Relaxed structures: Pd6CuIn5

One point defect at a time was put into Pd6CuIn5: Pd vacancy (next to 2 Cu, 6 In and 6 Pd); In vacancy (site 1 of 3). The perfect cell has 24 atoms. Its lattice was held, and the atoms relaxed.

A neutral Pd vacancy (next to 2 Cu, 6 In and 6 Pd) in Pd6CuIn5 (C2/m), 24-atom cell, relaxed in r2SCAN:
23
Lattice="-4.5368 -6.4645 0 4.5368 -6.4645 0 -2.2684 -3.2322 6.8504" pbc="T T T"
Pd -0.028 -11.311 0
Pd 0.052 -8.243 0
Cu -2.27 -6.415 0
Cu 2.253 -6.444 0
In -2.178 -3.365 0
In 2.19 -3.295 0
Pd -0.033 -1.603 0
In -0.001 -6.358 1.939
In 0.003 -12.922 2.209
Pd 2.248 -8.078 2.219
Pd -2.24 -8.012 2.192
Pd -2.266 -11.331 2.267
In -0.036 -9.699 2.342
Pd -2.273 -4.848 2.298
In 0.035 -3.247 2.29
In -2.304 -12.931 4.509
Pd -0.02 -11.31 4.632
In 2.271 -9.69 4.641
Pd -4.541 -8.08 4.553
Pd 0.003 -8.099 4.583
In -2.233 -6.48 4.56
Pd 0.029 -4.78 4.658
In -2.269 -9.59 4.912

A neutral Pd vacancy (next to 2 Cu, 6 In and 6 Pd) in Pd6CuIn5 (C2/m), 24-atom cell, relaxed in PBEsol:
23
Lattice="-4.5088 -6.4228 0 4.5088 -6.4228 0 -2.2544 -3.2114 6.8074" pbc="T T T"
Pd -0.028 -11.245 0
Pd 0.053 -8.204 0
Cu -2.249 -6.379 0
Cu 2.229 -6.383 0
In -2.153 -3.359 0
In 2.168 -3.282 0
Pd -0.036 -1.574 0
In 0.003 -6.313 1.919
In 0 -12.838 2.205
Pd -2.224 -7.967 2.183
Pd 2.233 -8.021 2.19
Pd -2.249 -11.242 2.275
In -0.029 -9.64 2.326
Pd -2.262 -4.827 2.289
In 0.029 -3.226 2.27
In -2.284 -12.852 4.481
Pd -4.516 -8.038 4.519
Pd 0.005 -8.03 4.532
In -2.225 -6.437 4.538
Pd -0.021 -11.232 4.617
In 2.254 -9.627 4.602
Pd 0.03 -4.756 4.624
In -2.251 -9.524 4.889

A neutral In vacancy (site 1 of 3) in Pd6CuIn5 (C2/m), 24-atom cell, relaxed in r2SCAN:
{"group": "C2/m", "cell": {"a": 7.898, "b": 13.701, "c": 7.898, "beta": 109.88}, "sites": [["Cu", "4i", 0.2496, 0.5, 0.7498], ["In", "2c", 0, 0, 0.5], ["In", "4g", 0, 0.1645, 0], ["In", "4h", 0, 0.3356, 0.5], ["In", "8j", 0.2378, 0.3401, 0.2377], ["Pd", "4i", 0.1186, 0, 0.8789], ["Pd", "4i", 0.1215, 0.5, 0.3825], ["Pd", "8j", 0.1234, 0.1653, 0.3763], ["Pd", "8j", 0.1325, 0.3355, 0.8673]]}

A neutral In vacancy (site 1 of 3) in Pd6CuIn5 (C2/m), 24-atom cell, relaxed in PBEsol:
{"group": "C2/m", "cell": {"a": 7.847, "b": 13.615, "c": 7.847, "beta": 109.86}, "sites": [["Cu", "4i", 0.2495, 0, 0.2511], ["In", "2c", 0, 0, 0.5], ["In", "4g", 0, 0.1656, 0], ["In", "4h", 0, 0.3349, 0.5], ["In", "8j", 0.2389, 0.3397, 0.2384], ["Pd", "4i", 0.1191, 0, 0.8808], ["Pd", "4i", 0.1196, 0.5, 0.3811], ["Pd", "8j", 0.124, 0.1646, 0.3758], ["Pd", "8j", 0.132, 0.3373, 0.8678]]}
